Relaxed structures: Rh2NiInB

In Rh2NiInB, a fraction x of the B atoms was replaced by C. Every composition used one cell of 10 atoms with 2 of these sites, and the atoms and the lattice relaxed.

Rh2NiInB (P4/mmm), relaxed in PBEsol (our DFT code):
{"group": "P4/mmm", "cell": {"a": 4.088, "c": 3.877}, "sites": [["B", "1b", 0, 0, 0.5], ["In", "1c", 0.5, 0.5, 0], ["Ni", "1a", 0, 0, 0], ["Rh", "2e", 0, 0.5, 0.5]]}

Rh2NiInB (P4/mmm), relaxed in TM (VASP):
{"group": "P4/mmm", "cell": {"a": 4.1, "c": 3.878}, "sites": [["B", "1b", 0, 0, 0.5], ["In", "1c", 0.5, 0.5, 0], ["Ni", "1a", 0, 0, 0], ["Rh", "2e", 0, 0.5, 0.5]]}

Rh2NiInB (P4/mmm), relaxed in HSE06 (our DFT code):
{"group": "P4/mmm", "cell": {"a": 4.09, "c": 3.886}, "sites": [["B", "1b", 0, 0, 0.5], ["In", "1c", 0.5, 0.5, 0], ["Ni", "1a", 0, 0, 0], ["Rh", "2e", 0, 0.5, 0.5]]}

Rh2NiInB (P4/mmm), relaxed in HSE03 (our DFT code):
{"group": "P4/mmm", "cell": {"a": 4.093, "c": 3.889}, "sites": [["B", "1b", 0, 0, 0.5], ["In", "1c", 0.5, 0.5, 0], ["Ni", "1a", 0, 0, 0], ["Rh", "2e", 0, 0.5, 0.5]]}

Rh4Ni2In2BC (I4/mmm), relaxed in PBEsol (our DFT code):
{"group": "I4/mmm", "cell": {"a": 5.761, "c": 7.738}, "sites": [["B", "2a", 0, 0, 0], ["C", "2b", 0, 0, 0.5], ["In", "4d", 0, 0.5, 0.25], ["Ni", "4e", 0, 0, 0.256], ["Rh", "8h", 0.248, 0.248, 0.5]]}

Rh4Ni2In2BC (I4/mmm), relaxed in TM (VASP):
{"group": "I4/mmm", "cell": {"a": 5.779, "c": 7.742}, "sites": [["B", "2a", 0, 0, 0], ["C", "2b", 0, 0, 0.5], ["In", "4d", 0, 0.5, 0.25], ["Ni", "4e", 0, 0, 0.2554], ["Rh", "8h", 0.2481, 0.2481, 0.5]]}

Rh4Ni2In2BC (I4/mmm), relaxed in HSE06 (our DFT code):
{"group": "I4/mmm", "cell": {"a": 5.754, "c": 7.779}, "sites": [["B", "2a", 0, 0, 0], ["C", "2b", 0, 0, 0.5], ["In", "4d", 0, 0.5, 0.25], ["Ni", "4e", 0, 0, 0.2575], ["Rh", "8h", 0.2481, 0.2481, 0.5]]}

Rh4Ni2In2BC (I4/mmm), relaxed in HSE03 (our DFT code):
{"group": "I4/mmm", "cell": {"a": 5.759, "c": 7.784}, "sites": [["B", "2a", 0, 0, 0], ["C", "2b", 0, 0, 0.5], ["In", "4d", 0, 0.5, 0.25], ["Ni", "4e", 0, 0, 0.2575], ["Rh", "8h", 0.2481, 0.2481, 0.5]]}

Rh2NiInC (P4/mmm), relaxed in PBEsol (our DFT code):
{"group": "P4/mmm", "cell": {"a": 4.048, "c": 3.877}, "sites": [["C", "1b", 0, 0, 0.5], ["In", "1c", 0.5, 0.5, 0], ["Ni", "1a", 0, 0, 0], ["Rh", "2e", 0, 0.5, 0.5]]}

Rh2NiInC (P4/mmm), relaxed in HSE06 (our DFT code):
{"group": "P4/mmm", "cell": {"a": 4.024, "c": 3.936}, "sites": [["C", "1b", 0, 0, 0.5], ["In", "1c", 0.5, 0.5, 0], ["Ni", "1a", 0, 0, 0], ["Rh", "2e", 0, 0.5, 0.5]]}

Rh2NiInC (P4/mmm), relaxed in HSE03 (our DFT code):
{"group": "P4/mmm", "cell": {"a": 4.03, "c": 3.934}, "sites": [["C", "1b", 0, 0, 0.5], ["In", "1c", 0.5, 0.5, 0], ["Ni", "1a", 0, 0, 0], ["Rh", "2e", 0, 0.5, 0.5]]}
